Relaxed structures: Zr2TiS6

One point defect at a time was put into Zr2TiS6: S vacancy (site 1 of 3); S vacancy (site 2 of 3); Zr-on-Ti antisite. The perfect cell has 36 atoms. Its lattice was held, and the atoms relaxed.

A neutral S vacancy (site 1 of 3) in Zr2TiS6 (P-3m1), 36-atom cell, spin-polarized, relaxed in r2SCAN+D3(BJ):
{"group": "P3m1", "cell": {"a": 7.184, "c": 17.345}, "sites": [["S", "1a", 0, 0, 0.2452], ["S", "1a", 0, 0, 0.5847], ["S", "1b", "1/3", "2/3", 0.0924], ["S", "1b", "1/3", "2/3", 0.4155], ["S", "1b", "1/3", "2/3", 0.7546], ["S", "3d", 0.0069, 0.5034, 0.9216], ["S", "3d", 0.3213, 0.1607, 0.0658], ["S", "3d", 0.3322, 0.1661, 0.7554], ["S", "3d", 0.3324, 0.1662, 0.416], ["S", "3d", 0.5006, 0.0011, 0.5851], ["S", "3d", 0.5008, 0.0015, 0.2458], ["Ti", "1c", "2/3", "1/3", 0.9935], ["Ti", "3d", 0.1886, 0.3773, 0.0064], ["Zr", "1c", "2/3", "1/3", 0.3318], ["Zr", "1c", "2/3", "1/3", 0.6709], ["Zr", "3d", 0.1666, 0.3332, 0.3304], ["Zr", "3d", 0.1668, 0.3335, 0.6697]]}

A neutral S vacancy (site 1 of 3) in Zr2TiS6 (P-3m1), 36-atom cell, spin-polarized, relaxed in rVV10:
{"group": "P3m1", "cell": {"a": 7.25, "c": 17.343}, "sites": [["S", "1b", "1/3", "2/3", 0.2441], ["S", "1b", "1/3", "2/3", 0.5835], ["S", "1c", "2/3", "1/3", 0.0924], ["S", "1c", "2/3", "1/3", 0.4167], ["S", "1c", "2/3", "1/3", 0.7557], ["S", "3d", 0.1671, 0.3342, 0.4171], ["S", "3d", 0.1674, 0.3347, 0.7566], ["S", "3d", 0.1728, 0.3456, 0.0666], ["S", "3d", 0.3317, 0.1658, 0.2448], ["S", "3d", 0.332, 0.166, 0.5841], ["S", "3d", 0.3419, 0.1709, 0.9207], ["Ti", "1a", 0, 0, 0.9898], ["Ti", "3d", 0.5203, 0.0406, 0.0073], ["Zr", "1a", 0, 0, 0.332], ["Zr", "1a", 0, 0, 0.6712], ["Zr", "3d", 0.0001, 0.5001, 0.3305], ["Zr", "3d", 0.5001, 0.0002, 0.6696]]}

A neutral S vacancy (site 2 of 3) in Zr2TiS6 (P-3m1), 36-atom cell, spin-polarized, relaxed in r2SCAN+D3(BJ):
{"group": "P3m1", "cell": {"a": 7.184, "c": 17.345}, "sites": [["S", "1a", 0, 0, 0.076], ["S", "1a", 0, 0, 0.4154], ["S", "1c", "2/3", "1/3", 0.2451], ["S", "1c", "2/3", "1/3", 0.583], ["S", "1c", "2/3", "1/3", 0.9237], ["S", "3d", 0.0027, 0.5013, 0.0759], ["S", "3d", 0.1653, 0.3306, 0.9226], ["S", "3d", 0.1656, 0.3312, 0.5864], ["S", "3d", 0.1667, 0.3335, 0.2452], ["S", "3d", 0.5, 0, 0.4155], ["S", "3d", 0.5016, 0.0032, 0.7559], ["Ti", "1b", "1/3", "2/3", 0.9913], ["Ti", "3d", 0.3388, 0.1694, 0.0025], ["Zr", "1b", "1/3", "2/3", 0.3302], ["Zr", "1b", "1/3", "2/3", 0.6708], ["Zr", "3d", 0.3333, 0.1666, 0.3301], ["Zr", "3d", 0.3404, 0.1702, 0.6688]]}

A neutral S vacancy (site 2 of 3) in Zr2TiS6 (P-3m1), 36-atom cell, spin-polarized, relaxed in rVV10:
{"group": "P3m1", "cell": {"a": 7.25, "c": 17.343}, "sites": [["S", "1a", 0, 0, 0.0767], ["S", "1a", 0, 0, 0.4168], ["S", "1c", "2/3", "1/3", 0.2443], ["S", "1c", "2/3", "1/3", 0.5816], ["S", "1c", "2/3", "1/3", 0.9225], ["S", "3d", 0.0025, 0.5013, 0.0769], ["S", "3d", 0.1652, 0.3303, 0.9212], ["S", "3d", 0.1654, 0.3309, 0.5854], ["S", "3d", 0.1667, 0.3335, 0.2444], ["S", "3d", 0.5, 0, 0.4169], ["S", "3d", 0.5016, 0.0033, 0.7569], ["Ti", "1b", "1/3", "2/3", 0.987], ["Ti", "3d", 0.3416, 0.1708, 0.0037], ["Zr", "1b", "1/3", "2/3", 0.3306], ["Zr", "1b", "1/3", "2/3", 0.6708], ["Zr", "3d", 0.3332, 0.1666, 0.3304], ["Zr", "3d", 0.3408, 0.1704, 0.6688]]}

A neutral Zr-on-Ti antisite in Zr2TiS6 (P-3m1), 36-atom cell, relaxed in r2SCAN+D3(BJ):
{"group": "P-3m1", "cell": {"a": 7.184, "c": 17.345}, "sites": [["S", "2d", "1/3", "2/3", 0.2461], ["S", "2d", "1/3", "2/3", 0.5839], ["S", "2d", "1/3", "2/3", 0.923], ["S", "6i", 0.1665, 0.333, 0.4159], ["S", "6i", 0.1668, 0.3337, 0.7543], ["S", "6i", 0.1733, 0.3467, 0.0789], ["Ti", "3e", 0, 0.5, 0], ["Zr", "1a", 0, 0, 0], ["Zr", "2c", 0, 0, 0.3306], ["Zr", "6i", 0, 0.5, 0.669]]}

A neutral Zr-on-Ti antisite in Zr2TiS6 (P-3m1), 36-atom cell, relaxed in rVV10:
{"group": "P-3m1", "cell": {"a": 7.25, "c": 17.343}, "sites": [["S", "2d", "1/3", "2/3", 0.2453], ["S", "2d", "1/3", "2/3", 0.5828], ["S", "2d", "1/3", "2/3", 0.9219], ["S", "6i", 0.1665, 0.3329, 0.4171], ["S", "6i", 0.1669, 0.3337, 0.7552], ["S", "6i", 0.1732, 0.3463, 0.08], ["Ti", "3e", 0, 0.5, 0], ["Zr", "1a", 0, 0, 0], ["Zr", "2c", 0, 0, 0.3307], ["Zr", "6i", 0, 0.5, 0.6689]]}
